Relaxed structures from a DFT study of Sr on Hf's site in HfO2 (Pca21)

They can include metastable forms and reference structures, such as a clean host or a free molecule. Learned potentials proposed many of the starting structures, and made any amorphous part.

A periodic cell (Hf31O64Sr, charge -2), relaxed in r2SCAN:
96
Lattice="10.4923 0 0 5.2462 -10.0601 0 5.2462 0 -10.1175" pbc="T T T"
Hf 15.901 -8.877 -10.115
Sr 10.588 -8.829 -10.079
Hf 15.911 -3.857 -10.098
Hf 13.26 -1.196 -10.092
O 14.521 -9.871 -8.853
O 11.887 -5.246 -8.865
O 14.532 -4.859 -8.851
O 9.258 -4.836 -8.862
O 11.847 -0.218 -8.863
O 17.139 -5.231 -8.839
O 19.62 -10.012 -8.735
O 6.718 -0.289 -8.737
O 8.611 -7.243 -8.351
O 16.455 -7.902 -8.291
O 13.836 -7.229 -8.327
O 5.936 -2.886 -8.277
O 11.194 -2.881 -8.299
O 13.83 -2.274 -8.308
O 8.59 -2.204 -8.295
O 11.264 -7.859 -7.972
Hf 18.187 -8.92 -7.602
Hf 10.301 -6.202 -7.559
Hf 15.564 -6.217 -7.596
Hf 7.687 -3.862 -7.59
Hf 12.933 -3.894 -7.586
Hf 5.07 -1.182 -7.57
Hf 10.303 -1.188 -7.605
Hf 12.939 -8.907 -7.545
O 9.087 -9.854 -6.275
O 14.343 -9.895 -6.317
O 6.45 -5.229 -6.322
O 11.699 -5.236 -6.304
O 14.328 -4.851 -6.331
O 9.067 -4.839 -6.318
O 6.449 -0.212 -6.265
O 11.712 -0.205 -6.348
O 7.179 -7.892 -5.785
O 15.042 -7.203 -5.789
O 7.168 -2.86 -5.777
O 12.418 -2.869 -5.764
O 4.538 -2.178 -5.763
O 9.794 -2.182 -5.779
O 9.798 -7.176 -5.731
O 12.477 -7.95 -5.637
Hf 15.923 -8.893 -5.072
Hf 5.425 -3.857 -5.064
Hf 10.672 -8.878 -5.044
Hf 8.045 -6.216 -5.045
Hf 13.295 -6.213 -5.043
Hf 10.664 -3.854 -5.047
Hf 8.048 -1.177 -5.042
Hf 13.29 -1.171 -5.048
O 9.297 -9.88 -3.78
O 14.542 -9.86 -3.808
O 6.682 -5.19 -3.811
O 11.907 -5.217 -3.788
O 9.29 -4.837 -3.794
O 14.524 -4.827 -3.816
O 6.668 -0.201 -3.766
O 11.897 -0.169 -3.845
O 5.949 -7.868 -3.28
O 8.597 -7.204 -3.274
O 13.812 -7.191 -3.256
O 5.938 -2.849 -3.254
O 8.578 -2.191 -3.276
O 11.178 -7.897 -3.214
O 11.18 -2.85 -3.246
O 3.315 -2.155 -3.236
Hf 7.695 -8.891 -2.526
Hf 12.937 -8.886 -2.526
Hf 5.066 -6.178 -2.546
Hf 10.32 -6.203 -2.526
Hf 7.694 -3.849 -2.53
Hf 12.926 -3.828 -2.523
Hf 5.077 -1.161 -2.506
Hf 10.319 -1.156 -2.502
O 14.188 -10.024 -1.351
O 1.347 -0.328 -1.364
O 9.106 -9.824 -1.256
O 6.451 -5.174 -1.288
O 11.71 -5.212 -1.271
O 9.079 -4.828 -1.275
O 3.828 -4.679 -1.287
O 6.413 -0.172 -1.252
O 7.299 -7.787 -0.862
O 4.462 -6.954 -0.828
O 12.441 -7.904 -0.701
O 9.86 -7.149 -0.697
O 1.919 -2.882 -0.671
O 7.145 -2.854 -0.734
O 9.794 -2.187 -0.701
O 4.549 -2.129 -0.691
Hf 8.054 -6.199 -0.012
Hf 13.294 -6.166 -0.031
Hf 5.395 -3.853 -0.011
Hf 2.777 -1.145 -0.003

A periodic cell (Hf31O64Sr), relaxed in r2SCAN:
96
Lattice="10.4923 0 0 5.2462 -10.0601 0 5.2462 0 -10.1175" pbc="T T T"
Hf 15.871 -8.885 -10.113
Hf 13.338 -6.061 -10.087
Hf 15.891 -3.802 -10.087
Hf 13.223 -1.189 -10.079
Sr 10.495 -9.002 -9.974
Hf 18.398 -6.134 -10.031
O 14.521 -9.877 -8.862
O 11.883 -5.227 -8.861
O 9.245 -4.844 -8.86
O 11.814 -0.198 -8.87
O 17.123 -5.209 -8.814
O 14.535 -4.866 -8.842
O 6.72 -0.304 -8.728
O 14.307 -0.014 -8.656
O 8.671 -7.292 -8.451
O 13.829 -7.232 -8.363
O 16.483 -7.851 -8.349
O 5.943 -2.888 -8.259
O 11.197 -2.873 -8.326
O 13.836 -2.32 -8.326
O 8.601 -2.2 -8.311
O 11.261 -7.875 -7.953
Hf 18.177 -8.936 -7.595
Hf 15.545 -6.224 -7.561
Hf 7.708 -3.833 -7.561
Hf 10.301 -1.193 -7.603
Hf 12.932 -8.903 -7.539
Hf 10.312 -6.208 -7.547
Hf 12.917 -3.88 -7.548
Hf 5.063 -1.208 -7.53
O 11.713 -0.209 -6.359
O 14.341 -9.896 -6.328
O 6.442 -5.222 -6.328
O 11.687 -5.244 -6.279
O 9.062 -4.854 -6.312
O 14.31 -4.866 -6.316
O 6.447 -0.207 -6.262
O 9.079 -9.853 -6.24
O 7.159 -7.88 -5.84
O 15.022 -7.208 -5.789
O 12.395 -2.868 -5.768
O 7.162 -2.848 -5.776
O 4.513 -2.184 -5.766
O 9.784 -2.191 -5.781
O 9.775 -7.185 -5.736
O 12.477 -7.952 -5.607
Hf 15.908 -8.905 -5.096
Hf 8.04 -6.232 -5.057
Hf 5.419 -3.844 -5.087
Hf 13.28 -1.188 -5.05
Hf 10.661 -8.884 -5.046
Hf 13.281 -6.215 -5.004
Hf 10.657 -3.851 -5.024
Hf 8.04 -1.159 -5.045
O 11.885 -0.184 -3.862
O 9.268 -9.877 -3.761
O 14.538 -9.845 -3.814
O 6.672 -5.178 -3.84
O 9.277 -4.844 -3.784
O 14.521 -4.777 -3.805
O 6.649 -0.196 -3.77
O 11.913 -5.222 -3.749
O 6.003 -7.867 -3.371
O 8.57 -7.211 -3.256
O 5.954 -2.823 -3.291
O 8.604 -2.162 -3.285
O 11.183 -7.876 -3.212
O 13.899 -7.186 -3.191
O 11.204 -2.871 -3.209
O 3.302 -2.17 -3.23
Hf 5.194 -6.124 -2.678
Hf 7.677 -8.956 -2.609
Hf 12.934 -8.881 -2.553
Hf 7.703 -3.805 -2.55
Hf 10.296 -6.199 -2.527
Hf 12.943 -3.862 -2.487
Hf 5.07 -1.174 -2.518
Hf 10.31 -1.155 -2.508
O 14.153 -10.024 -1.354
O 6.488 -5.015 -1.353
O 1.342 -0.295 -1.368
O 3.844 -5.071 -1.259
O 9.09 -4.764 -1.254
O 6.361 -0.133 -1.257
O 9.038 -9.794 -1.232
O 11.65 -5.221 -1.224
O 6.928 -7.565 -0.911
O 5.506 -7.06 -0.873
O 7.133 -2.795 -0.751
O 4.498 -2.207 -0.758
O 12.513 -7.866 -0.721
O 9.696 -7.197 -0.734
O 1.953 -2.932 -0.652
O 9.819 -2.13 -0.681
Hf 5.401 -3.854 -0.002
Hf 2.764 -1.148 0.001

A periodic cell (Hf31O64Sr, charge +2), relaxed in r2SCAN:
96
Lattice="10.4923 0 0 5.2462 -10.0601 0 5.2462 0 -10.1175" pbc="T T T"
Hf 15.884 -3.815 -10.09
Hf 13.254 -1.175 -10.105
Hf 10.736 -3.911 -10.037
Hf 18.105 -6.4 -9.772
O 6.468 -0.305 -9.682
O 19.615 -9.985 -8.754
O 14.494 -9.86 -8.845
O 11.903 -5.268 -8.832
O 9.183 -4.853 -8.82
O 14.514 -4.809 -8.827
O 11.814 -0.179 -8.822
O 17.033 -5.095 -8.736
O 16.667 -7.663 -8.531
O 8.722 -7.334 -8.331
O 13.937 -7.188 -8.327
O 11.175 -2.893 -8.257
O 5.973 -2.768 -8.306
O 13.768 -2.254 -8.303
O 8.593 -2.129 -8.289
O 11.325 -7.859 -8.035
Hf 7.715 -3.813 -7.554
Hf 18.203 -8.969 -7.547
Hf 13.024 -8.748 -7.479
Hf 10.335 -6.181 -7.528
Hf 15.553 -6.134 -7.542
Hf 12.931 -3.889 -7.538
Hf 4.93 -1.235 -7.547
Hf 10.333 -1.164 -7.549
O 6.494 -0.19 -6.587
O 9.066 -9.876 -6.254
O 14.386 -9.87 -6.311
O 6.484 -5.203 -6.291
O 11.722 -5.246 -6.27
O 9.096 -4.833 -6.298
O 14.342 -4.85 -6.3
O 11.718 -0.199 -6.251
O 7.156 -7.874 -5.8
O 15.048 -7.223 -5.797
O 7.157 -2.832 -5.782
O 9.796 -2.191 -5.778
O 9.805 -7.195 -5.741
O 12.413 -2.872 -5.721
O 4.503 -2.162 -5.745
O 12.5 -7.957 -5.639
Hf 10.658 -8.914 -5.107
Hf 8.075 -6.207 -5.056
Hf 5.449 -3.822 -5.061
Hf 8.077 -1.177 -5.096
Hf 15.925 -8.881 -5.009
Hf 13.299 -6.204 -5.004
Hf 10.663 -3.864 -5.031
Hf 13.252 -1.175 -4.957
O 6.643 -0.232 -3.902
O 9.307 -9.883 -3.789
O 14.527 -9.886 -3.82
O 6.691 -5.203 -3.813
O 9.3 -4.853 -3.776
O 14.531 -4.817 -3.804
O 11.916 -5.243 -3.747
O 11.898 -0.197 -3.618
O 11.199 -7.918 -3.265
O 8.604 -7.204 -3.27
O 13.908 -7.231 -3.264
O 5.984 -2.881 -3.264
O 8.597 -2.197 -3.292
O 5.973 -7.882 -3.218
O 11.199 -2.888 -3.2
O 3.323 -2.194 -3.204
Hf 5.182 -6.124 -2.706
Hf 12.933 -8.919 -2.626
Hf 5.099 -1.2 -2.577
Hf 7.764 -8.816 -2.457
Hf 10.354 -6.217 -2.529
Hf 7.73 -3.86 -2.5
Hf 12.874 -3.847 -2.504
Hf 10.237 -1.193 -2.495
O 14.198 -10 -1.371
O 9.117 -9.927 -1.262
O 6.492 -5.241 -1.282
O 9.121 -4.85 -1.258
O 6.418 -0.248 -1.29
O 11.722 -5.262 -1.192
O 3.995 -4.868 -1.23
O 1.269 -0.318 -1.091
O 4.116 -6.311 -0.857
O 12.492 -8.015 -0.767
O 7.256 -7.797 -0.8
O 4.58 -2.319 -0.795
O 9.851 -7.229 -0.746
O 1.948 -2.94 -0.692
O 7.18 -2.901 -0.687
O 9.751 -2.186 -0.723
Hf 10.65 -8.949 -0.043
Sr 5.071 -8.478 -0.025
Hf 8.099 -6.195 -0.008
Hf 2.973 -1.312 -0.022

A periodic cell (Hf31O64Sr, charge -1, atomic moments summing to 0.9 μB), relaxed in r2SCAN:
96
Lattice="10.4923 0 0 5.2462 -10.0601 0 5.2462 0 -10.1175" pbc="T T T"
Sr 10.557 -8.769 -10.105
Hf 18.423 -6.176 -10.062
Hf 10.664 -3.86 -10.093
Hf 15.892 -3.848 -10.092
Hf 13.264 -1.186 -10.097
O 14.513 -9.877 -8.867
O 11.898 -5.239 -8.867
O 11.839 -0.223 -8.87
O 17.117 -5.213 -8.815
O 14.539 -4.863 -8.839
O 9.243 -4.832 -8.834
O 6.687 -0.257 -8.774
O 19.614 -10 -8.747
O 8.612 -7.252 -8.351
O 16.467 -7.891 -8.306
O 13.845 -7.231 -8.317
O 5.946 -2.871 -8.286
O 11.2 -2.883 -8.29
O 13.831 -2.268 -8.314
O 8.586 -2.189 -8.298
O 11.266 -7.849 -7.99
Hf 12.929 -8.906 -7.557
Hf 18.187 -8.936 -7.602
Hf 10.307 -6.193 -7.554
Hf 15.559 -6.223 -7.571
Hf 12.945 -3.89 -7.574
Hf 7.696 -3.843 -7.576
Hf 5.07 -1.171 -7.586
Hf 10.303 -1.186 -7.607
O 11.718 -0.214 -6.356
O 9.089 -9.854 -6.278
O 14.35 -9.889 -6.329
O 6.452 -5.221 -6.321
O 11.701 -5.236 -6.303
O 14.323 -4.859 -6.314
O 9.072 -4.838 -6.307
O 6.454 -0.21 -6.282
O 7.17 -7.895 -5.787
O 15.046 -7.202 -5.761
O 7.166 -2.855 -5.771
O 12.415 -2.876 -5.754
O 4.533 -2.176 -5.779
O 9.792 -2.182 -5.78
O 9.798 -7.181 -5.736
O 12.472 -7.953 -5.635
Hf 15.921 -8.915 -5.086
Hf 8.054 -6.225 -5.055
Hf 5.424 -3.84 -5.078
Hf 13.29 -1.176 -5.052
Hf 10.666 -8.889 -5.049
Hf 13.286 -6.225 -5.032
Hf 10.656 -3.857 -5.05
Hf 8.05 -1.172 -5.048
O 11.896 -0.173 -3.851
O 9.296 -9.892 -3.78
O 14.537 -9.86 -3.816
O 6.679 -5.202 -3.823
O 11.903 -5.225 -3.783
O 9.286 -4.84 -3.788
O 14.529 -4.819 -3.797
O 6.66 -0.21 -3.778
O 5.951 -7.89 -3.266
O 8.596 -7.213 -3.279
O 5.948 -2.857 -3.263
O 8.587 -2.189 -3.275
O 11.187 -7.9 -3.212
O 13.843 -7.189 -3.228
O 11.193 -2.862 -3.238
O 3.317 -2.173 -3.242
Hf 5.142 -6.171 -2.655
Hf 12.936 -8.897 -2.551
Hf 7.714 -8.907 -2.524
Hf 10.314 -6.211 -2.526
Hf 7.701 -3.845 -2.526
Hf 12.904 -3.832 -2.533
Hf 5.081 -1.178 -2.512
Hf 10.322 -1.153 -2.506
O 14.206 -10.008 -1.359
O 1.347 -0.326 -1.359
O 9.109 -9.844 -1.255
O 6.439 -5.155 -1.315
O 11.691 -5.224 -1.255
O 9.076 -4.833 -1.265
O 6.418 -0.173 -1.265
O 3.811 -4.761 -1.206
O 7.284 -7.772 -0.869
O 4.478 -6.75 -0.795
O 12.483 -7.919 -0.693
O 9.865 -7.164 -0.695
O 1.941 -2.917 -0.683
O 7.152 -2.852 -0.725
O 4.536 -2.177 -0.713
O 9.805 -2.179 -0.706
Hf 10.651 -8.895 0.001
Hf 8.064 -6.201 -0.001
Hf 2.763 -1.148 -0.006

A periodic cell (Hf31O64Sr, charge +1, atomic moments summing to 0.9 μB), relaxed in r2SCAN:
96
Lattice="10.4923 0 0 5.2462 -10.0601 0 5.2462 0 -10.1175" pbc="T T T"
Hf 15.891 -3.799 -10.083
Hf 13.22 -1.205 -10.094
Sr 10.434 -8.894 -10.019
Hf 13.387 -6.065 -10.006
Hf 18.352 -6.145 -10.013
Hf 10.594 -3.811 -10.041
O 14.498 -9.858 -8.875
O 11.809 -0.203 -8.876
O 11.895 -5.199 -8.833
O 17.114 -5.196 -8.786
O 14.558 -4.862 -8.82
O 9.223 -4.837 -8.84
O 6.666 -0.259 -8.774
O 14.305 -0.003 -8.709
O 8.692 -7.301 -8.479
O 16.501 -7.844 -8.356
O 13.855 -7.219 -8.314
O 5.944 -2.868 -8.268
O 11.185 -2.853 -8.307
O 13.826 -2.311 -8.342
O 8.584 -2.179 -8.316
O 11.278 -7.834 -8.004
Hf 12.913 -8.902 -7.557
Hf 18.174 -8.938 -7.602
Hf 5.056 -1.188 -7.564
Hf 10.285 -1.164 -7.603
Hf 10.309 -6.195 -7.534
Hf 15.57 -6.227 -7.529
Hf 12.921 -3.864 -7.527
Hf 7.699 -3.817 -7.548
O 11.712 -0.202 -6.367
O 9.081 -9.855 -6.272
O 14.342 -9.875 -6.335
O 6.445 -5.209 -6.302
O 11.68 -5.237 -6.265
O 14.304 -4.866 -6.311
O 9.059 -4.847 -6.301
O 6.45 -0.204 -6.289
O 7.15 -7.879 -5.832
O 9.767 -7.194 -5.755
O 12.384 -2.87 -5.76
O 7.153 -2.844 -5.764
O 4.509 -2.186 -5.79
O 9.777 -2.183 -5.789
O 15.035 -7.187 -5.738
O 12.464 -7.951 -5.626
Hf 10.657 -8.888 -5.058
Hf 15.901 -8.91 -5.091
Hf 8.041 -6.233 -5.051
Hf 5.41 -3.833 -5.082
Hf 8.039 -1.151 -5.061
Hf 13.281 -1.191 -5.069
Hf 13.254 -6.213 -5.02
Hf 10.644 -3.845 -5.017
O 11.877 -0.203 -3.877
O 9.268 -9.896 -3.789
O 14.526 -9.859 -3.819
O 6.653 -5.208 -3.804
O 9.268 -4.851 -3.776
O 14.5 -4.777 -3.806
O 6.636 -0.217 -3.787
O 11.903 -5.234 -3.74
O 5.979 -7.899 -3.307
O 8.571 -7.226 -3.266
O 5.95 -2.85 -3.275
O 8.602 -2.179 -3.297
O 11.174 -7.891 -3.218
O 13.888 -7.204 -3.193
O 11.201 -2.879 -3.201
O 3.298 -2.178 -3.239
Hf 5.121 -6.149 -2.735
Hf 7.702 -8.986 -2.642
Hf 12.913 -8.909 -2.565
Hf 7.724 -3.8 -2.579
Hf 10.292 -6.213 -2.515
Hf 12.923 -3.862 -2.486
Hf 5.06 -1.188 -2.527
Hf 10.313 -1.152 -2.507
O 14.151 -10.031 -1.364
O 1.318 -0.267 -1.371
O 9.043 -9.805 -1.253
O 6.447 -5.018 -1.277
O 6.366 -0.162 -1.264
O 3.862 -5.17 -1.241
O 11.644 -5.212 -1.217
O 9.062 -4.787 -1.244
O 7.148 -7.665 -0.888
O 5.891 -6.945 -0.864
O 7.117 -2.854 -0.766
O 4.481 -2.21 -0.759
O 12.525 -7.883 -0.732
O 9.753 -7.184 -0.704
O 1.951 -2.925 -0.657
O 9.798 -2.149 -0.701
Hf 10.633 -8.893 -0.002
Hf 2.734 -1.127 -0.005

A periodic cell (Hf63O128Sr, charge -2), relaxed in r2SCAN:
192
Lattice="0 10.0601 10.1175 0 10.0601 -10.1175 -10.4923 10.0601 0" pbc="T T T"
O -6.452 15.273 -8.854
O -3.848 14.919 -8.837
O -1.37 10.11 -8.728
O -9.014 19.84 -8.733
O -1.878 12.883 -8.345
O -7.131 17.915 -8.293
Hf -0.169 8.881 -7.566
Hf -2.79 11.205 -7.595
Hf -5.409 13.919 -7.589
Hf -8.038 16.264 -7.583
O -1.404 10.27 -6.268
O -4.038 14.904 -6.316
O -6.656 15.274 -6.324
O -9.284 19.915 -6.26
O -0.709 7.887 -5.755
O -3.317 12.234 -5.768
O -5.937 12.914 -5.792
O -8.567 17.262 -5.768
O -3.33 17.269 -5.773
O -5.953 17.947 -5.759
O -0.702 12.956 -5.702
O -8.508 22.242 -5.618
Hf -5.064 11.24 -5.053
Hf -7.682 13.912 -5.053
Hf -10.311 16.265 -5.059
Hf -2.443 8.892 -5.043
Hf -2.454 13.915 -5.036
Hf -5.072 16.27 -5.05
Hf -7.704 18.95 -5.037
Hf -10.312 21.308 -5.041
O -1.221 5.234 -3.816
O -3.823 9.882 -3.794
O -6.44 10.237 -3.799
O -1.198 10.258 -3.769
O -9.054 14.927 -3.812
O -3.829 14.912 -3.788
O -6.446 15.289 -3.792
O -1.204 15.278 -3.785
O -9.078 19.93 -3.76
O -3.827 19.932 -3.789
O -6.454 20.318 -3.783
O -9.073 24.97 -3.775
O -7.12 12.907 -3.294
O -1.905 17.918 -3.279
O -1.92 7.912 -3.228
O -4.528 12.237 -3.247
O -1.928 12.932 -3.216
O -9.795 17.272 -3.248
O -4.542 17.27 -3.241
O -7.172 17.958 -3.232
O -9.801 22.29 -3.198
O -7.164 23.003 -3.204
Hf -0.185 3.882 -2.551
Hf -2.809 6.232 -2.538
Hf -5.418 8.902 -2.514
Hf -0.164 8.897 -2.51
Hf -8.038 11.232 -2.522
Hf -2.788 11.235 -2.518
Hf -5.412 13.916 -2.525
Hf -0.172 13.925 -2.513
Hf -8.047 16.268 -2.523
Hf -2.791 16.267 -2.523
Hf -5.425 18.95 -2.516
Hf -8.046 21.306 -2.519
O -1.427 5.395 -1.276
O -4.023 9.879 -1.265
O -6.605 10.292 -1.258
O -1.41 10.266 -1.255
O -4.029 14.904 -1.266
O -9.291 14.957 -1.289
O -6.655 15.291 -1.27
O -1.415 15.28 -1.261
O -9.286 19.948 -1.255
O -4.101 19.949 -1.257
O -1.552 20.155 -1.345
O -6.684 20.31 -1.258
O -9.285 24.956 -1.254
O -8.438 12.343 -0.86
O -0.81 3.107 -0.845
O -3.354 7.236 -0.719
O -5.962 7.896 -0.726
O -0.688 7.939 -0.679
O -3.309 12.225 -0.706
O -0.7 12.926 -0.703
O -5.879 12.965 -0.695
O -8.584 17.282 -0.718
O -3.34 17.253 -0.724
O -5.958 17.946 -0.706
O -0.69 17.932 -0.695
O -8.568 22.295 -0.697
O -3.327 22.292 -0.711
O -5.944 22.988 -0.71
O -8.549 27.275 -0.658
Hf -2.448 3.902 -0.021
Hf -5.081 6.224 0.014
Hf -7.713 8.915 0.004
Hf -2.449 8.898 0.007
Hf -5.073 11.243 0.007
Sr -10.398 11.3 0.039
Hf -7.685 13.926 -0.003
Hf -2.449 13.916 0.006
Hf -10.339 16.269 -0.005
Hf -5.074 16.259 0.004
Hf -2.474 18.923 0.035
Hf -7.705 18.951 0.008
Hf -10.321 21.299 0.008
Hf -5.082 21.299 0.01
Hf -7.692 23.983 0.007
Hf -10.316 26.323 0.029
O -1.235 5.237 1.266
O -3.827 9.877 1.267
O -6.439 10.24 1.269
O -1.207 10.256 1.27
O -9.094 14.892 1.26
O -3.839 14.892 1.263
O -1.203 15.241 1.262
O -6.454 15.295 1.277
O -9.086 19.929 1.262
O -3.897 19.908 1.264
O -6.476 20.316 1.269
O -9.068 24.944 1.275
O -4.533 7.213 1.813
O -1.924 7.895 1.819
O -4.537 12.23 1.83
O -7.148 12.903 1.798
O -1.92 12.909 1.817
O -9.791 17.257 1.824
O -4.547 17.257 1.816
O -1.898 17.846 1.809
O -7.175 17.948 1.82
O -9.786 22.288 1.816
O -4.527 22.293 1.816
O -7.154 22.975 1.81
O -9.794 27.29 1.848
O -9.723 12.265 2.163
Hf -2.799 6.208 2.537
Hf -5.425 8.885 2.539
Hf -0.173 8.886 2.53
Hf -2.798 11.23 2.539
Hf -5.434 13.908 2.533
Hf -0.168 13.911 2.537
Hf -2.802 16.239 2.542
Hf -8.053 16.255 2.536
Hf -5.43 18.944 2.529
Hf -8.042 21.293 2.53
Hf -0.189 3.867 2.575
Hf -8.046 11.223 2.579
O -1.426 5.228 3.809
O -4.036 9.869 3.8
O -6.648 10.235 3.814
O -1.414 10.243 3.791
O -9.28 14.906 3.817
O -4.051 14.893 3.8
O -6.666 15.276 3.798
O -1.413 15.273 3.787
O -9.284 19.936 3.774
O -4.034 19.927 3.795
O -6.659 20.309 3.795
O -9.287 24.959 3.796
O -0.698 7.885 4.336
O -3.331 12.227 4.343
O -5.948 12.918 4.347
O -0.708 12.917 4.333
O -8.574 17.266 4.349
O -5.953 17.945 4.339
O -8.568 22.301 4.326
O -3.325 17.259 4.355
Hf -2.438 8.885 5.072
Hf -5.073 11.23 5.065
Hf -7.693 13.919 5.091
Hf -2.455 13.913 5.059
Hf -10.317 16.274 5.085
Hf -5.078 16.266 5.061
Hf -7.699 18.952 5.067
Hf -10.315 21.293 5.061
O -1.197 10.251 6.312
O -3.837 14.907 6.323
O -6.449 15.285 6.33
O -9.084 19.954 6.275
O -1.932 12.91 6.824
O -9.785 22.313 6.849
O -4.557 12.237 6.869
O -9.785 17.264 6.889
O -4.555 17.282 6.861
O -7.17 17.953 6.875
Hf -0.166 8.9 7.623
Hf -2.804 11.233 7.597
Hf -5.413 13.923 7.599
Hf -8.044 16.28 7.62
O -9.129 19.786 8.763
O -4.035 14.922 8.856
O -6.652 15.282 8.855

A periodic cell (Hf63O128Sr), relaxed in r2SCAN:
192
Lattice="0 10.0601 10.1175 0 10.0601 -10.1175 -10.4923 10.0601 0" pbc="T T T"
O -3.861 14.937 -8.814
O -6.445 15.272 -8.849
O -1.429 10.045 -8.656
O -9.01 19.828 -8.723
O -1.821 12.843 -8.433
O -7.121 17.906 -8.324
Hf -2.801 11.193 -7.571
Hf -5.428 13.92 -7.572
Hf -8.031 16.264 -7.593
Hf -0.173 8.842 -7.528
O -4.047 14.917 -6.315
O -6.662 15.272 -6.319
O -9.29 19.926 -6.261
O -1.414 10.275 -6.236
O -0.725 7.89 -5.754
O -3.337 12.248 -5.785
O -5.946 12.911 -5.792
O -8.567 17.28 -5.788
O -3.334 17.276 -5.768
O -5.959 17.95 -5.771
O -0.719 12.953 -5.727
O -8.514 22.253 -5.623
Hf -5.065 11.24 -5.054
Hf -7.688 13.895 -5.075
Hf -10.301 16.286 -5.093
Hf -2.455 8.89 -5.02
Hf -2.463 13.919 -5.035
Hf -5.082 16.28 -5.046
Hf -7.705 18.976 -5.044
Hf -10.323 21.31 -5.037
O -1.206 5.287 -3.809
O -3.844 9.884 -3.789
O -6.471 10.249 -3.805
O -1.207 10.253 -3.753
O -9.052 14.939 -3.847
O -3.847 14.909 -3.789
O -6.46 15.289 -3.79
O -1.215 15.274 -3.789
O -9.082 19.946 -3.767
O -3.826 19.929 -3.797
O -6.448 20.349 -3.79
O -9.076 24.975 -3.782
O -7.148 12.907 -3.285
O -9.769 17.297 -3.291
O -1.906 17.912 -3.287
O -1.929 7.895 -3.22
O -4.546 12.239 -3.25
O -1.941 12.925 -3.225
O -4.551 17.275 -3.239
O -7.156 18.012 -3.24
O -9.806 22.302 -3.204
O -7.157 23.013 -3.2
Hf -0.043 3.938 -2.688
Hf -8.058 11.168 -2.622
Hf -2.777 6.197 -2.498
Hf -5.423 8.89 -2.528
Hf -0.166 8.895 -2.523
Hf -2.799 11.238 -2.509
Hf -5.434 13.916 -2.533
Hf -0.182 13.925 -2.512
Hf -8.022 16.331 -2.543
Hf -2.802 16.257 -2.538
Hf -5.415 18.98 -2.522
Hf -8.052 21.314 -2.527
O -9.238 15.126 -1.359
O -1.399 4.988 -1.262
O -4.051 9.868 -1.261
O -6.662 10.331 -1.261
O -4.047 14.883 -1.258
O -6.622 15.347 -1.265
O -1.43 15.284 -1.26
O -9.307 19.958 -1.26
O -4.095 19.991 -1.261
O -1.572 20.132 -1.345
O -6.683 20.334 -1.266
O -9.296 24.962 -1.258
O -1.432 10.239 -1.246
O -8.808 12.574 -0.91
O -10.223 13.075 -0.874
O -3.313 7.178 -0.692
O -0.737 7.839 -0.749
O -5.955 7.923 -0.736
O -3.371 12.24 -0.715
O -6.06 12.918 -0.731
O -0.728 12.913 -0.719
O -3.343 17.249 -0.745
O -8.569 17.343 -0.714
O -0.689 17.944 -0.686
O -5.938 17.98 -0.701
O -8.568 22.303 -0.7
O -3.166 22.317 -0.726
O -5.906 22.996 -0.708
O -8.56 27.297 -0.673
Hf -5.117 6.255 0.017
Hf -7.723 8.919 0.003
Hf -2.463 8.894 0.011
Hf -5.098 11.24 0.007
Hf -2.458 13.916 0.008
Hf -7.64 14.071 0.034
Hf -10.309 16.278 0.003
Hf -5.056 16.289 -0.005
Hf -2.496 18.895 0.045
Hf -7.697 18.985 0
Hf -10.328 21.303 0.005
Hf -5.076 21.3 0.01
Hf -7.691 23.984 0.004
Hf -10.326 26.318 0.029
Hf -2.58 3.939 0.098
Sr -10.489 11.133 0.148
O -1.246 5.239 1.258
O -3.838 9.883 1.257
O -6.449 10.245 1.265
O -1.209 10.245 1.259
O -9.089 14.924 1.257
O -3.85 14.891 1.273
O -1.202 15.222 1.259
O -6.461 15.32 1.275
O -9.084 19.937 1.252
O -3.909 19.919 1.264
O -6.458 20.342 1.262
O -9.062 24.946 1.263
O -4.528 7.224 1.811
O -1.92 7.905 1.814
O -4.551 12.236 1.824
O -7.157 12.928 1.764
O -1.923 12.899 1.812
O -9.79 17.266 1.808
O -4.54 17.265 1.807
O -1.893 17.798 1.792
O -7.173 17.974 1.834
O -9.788 22.287 1.81
O -4.479 22.34 1.775
O -7.145 22.976 1.806
O -9.795 27.277 1.856
O -9.717 12.27 2.153
Hf -5.432 8.892 2.537
Hf -0.17 8.894 2.522
Hf -2.802 11.23 2.532
Hf -0.166 13.907 2.533
Hf -5.425 18.948 2.524
Hf -8.039 21.293 2.514
Hf -0.18 3.868 2.58
Hf -2.793 6.248 2.565
Hf -8.044 11.239 2.587
Hf -5.429 13.911 2.551
Hf -2.806 16.223 2.553
Hf -8.051 16.29 2.562
O -1.431 5.226 3.806
O -4.034 9.876 3.792
O -6.645 10.243 3.808
O -1.407 10.249 3.781
O -9.283 14.913 3.809
O -4.048 14.882 3.827
O -6.663 15.281 3.797
O -1.415 15.264 3.795
O -9.271 19.925 3.758
O -4.034 19.933 3.795
O -6.65 20.309 3.787
O -9.282 24.961 3.782
O -0.703 7.883 4.323
O -5.951 12.914 4.338
O -0.701 12.928 4.345
O -8.581 17.264 4.348
O -5.943 17.942 4.345
O -8.565 22.293 4.292
O -3.314 12.23 4.356
O -3.327 17.262 4.354
Hf -7.686 18.936 5.036
Hf -10.316 21.285 5.02
Hf -2.436 8.891 5.066
Hf -5.067 11.234 5.064
Hf -7.693 13.924 5.093
Hf -2.441 13.908 5.082
Hf -10.33 16.271 5.086
Hf -5.062 16.267 5.077
O -9.081 19.933 6.247
O -1.189 10.251 6.308
O -6.441 15.288 6.331
O -3.806 14.908 6.359
O -9.729 22.311 6.752
O -4.518 12.258 6.866
O -1.83 12.919 6.888
O -9.791 17.264 6.885
O -4.522 17.267 6.894
O -7.162 17.952 6.865
Hf -0.183 8.883 7.623
Hf -2.781 11.231 7.566
Hf -5.412 13.929 7.6
Hf -8.053 16.279 7.615
O -9.145 19.846 8.746
O -4.069 14.934 8.89
O -6.667 15.292 8.86
